Relaxed structures: InNbP2I2

Hydrostatic pressure was applied to InNbP2I2. The atoms and the lattice relaxed at each pressure.

InNbP2I2 (P2/m), at 1.5 GPa, relaxed in PBE+D3(BJ) (VASP):
{"group": "P2/m", "cell": {"a": 5.973, "b": 3.713, "c": 6.879, "beta": 102.18}, "sites": [["I", "2n", 0.3324, 0.5, 0.1991], ["In", "1f", 0, 0.5, 0.5], ["Nb", "1a", 0, 0, 0], ["P", "2m", 0.2081, 0, 0.7307]]}

InNbP2I2 (P2/m), at 3 GPa, relaxed in PBE+D3(BJ) (VASP):
{"group": "P2/m", "cell": {"a": 5.892, "b": 3.678, "c": 6.809, "beta": 101.8}, "sites": [["I", "2n", 0.3355, 0.5, 0.2008], ["In", "1f", 0, 0.5, 0.5], ["Nb", "1a", 0, 0, 0], ["P", "2m", 0.2141, 0, 0.7301]]}

InNbP2I2 (P2/m), at 4.5 GPa, relaxed in PBE+D3(BJ) (VASP):
{"group": "P2/m", "cell": {"a": 5.832, "b": 3.648, "c": 6.743, "beta": 101.52}, "sites": [["I", "2n", 0.3379, 0.5, 0.2022], ["In", "1f", 0, 0.5, 0.5], ["Nb", "1a", 0, 0, 0], ["P", "2m", 0.219, 0, 0.7296]]}
